Triclinic CoPtAl2 from first principles

This crystal was built from PtAl (P213) by replacing 50% of the Pt by Co in an ordered pattern, then rearranging the Co and Pt atoms into a pattern of space group P1.

Method
Our DFT code relaxed the cell in PBEsol, with our DFT code's soft PAW datasets, plane waves to 420 eV, Gaussian smearing of 0.1 eV. That geometry also served for the hybrid HSE06 (our DFT code).

Computing times, on virtual CPUs of a shared AMD EPYC server
Method | k-points | One run
PBEsol (our DFT code) | 7×6×6 | 2 min on 6 CPUs
r2SCAN (VASP) | 7×6×6 | not given
HSE06 (our DFT code) | 7×6×6 | 5.5 min on 16 CPUs
HISS (our DFT code) | 7×6×6 | 9.2 min on 16 CPUs
PBEsol+DMFT (w2dynamics) | 6×6×6 | not given
One run is the wall time to compute the 16-atom cell from scratch, at fixed geometry with those k-points, plus any analysis of its bands, orbitals and charges, which differs between methods. DMFT's k-points and times are for primitive cells, which can have fewer atoms, and one run covers its bands and all the iterations of its loop.

HSE06 tends to make a metal's bands too wide and its moments too large, so a GGA is often nearer to measurement. The spins were started parallel, and another order may lie lower. The k-mesh alone can make changes of about 3% in the density of states, so its trend here is hardly resolved.

Structure
The crystal is triclinic (P1). Its primitive cell in fractional coordinates:
a, b, c = 6.656, 6.696, 6.68 Å; α, β, γ = 89.99°, 59.99°, 119.77°
Al 0.6051 0.2043 0.2078
Al 0.6196 0.7048 0.6882
Al 0.4177 0.2154 0.6932
Al 0.4229 0.7054 0.2005
Al 0.9137 0.7179 0.8903
Al 0.9171 0.2041 0.3897
Al 0.0821 0.8839 0.2166
Al 0.1131 0.3855 0.6954
Co 0.9061 0.0508 0.0498
Co 0.9077 0.5585 0.5495
Co 0.1192 0.0543 0.5497
Co 0.6131 0.5513 0.3408
Pt 0.1041 0.5487 0.0567
Pt 0.6241 0.056 0.8412
Pt 0.4077 0.3428 0.0545
Pt 0.4031 0.8425 0.5449

Properties
Property | PBEsol | HSE06
Formation energy (eV/atom) | −0.723 | n/a
Spin moment per atom (μB) | 0.10 | 0.28
Volume per atom (Å³) | 13.20 | n/a

It has no band gap in PBEsol. It has none in HSE06 or HISS either. The force field EAM has no result, as it relaxes the crystal to another structure. Dynamical mean-field theory (PBEsol+DMFT in w2dynamics; U = 7.3 eV and J = 0.88 eV on Co d) describes the paramagnet at 600 K. Such results depend on U and J. The paramagnet is a Fermi liquid. It has a mass enhancement of 1.5 and no large unscreened d moment.

Stability
At 0 K, the machine-learned potential SevenNet-l3i5 finds no imaginary vibration at the zone centre. In PBEsol another ordering, of space group R3, lies 3 meV/atom lower.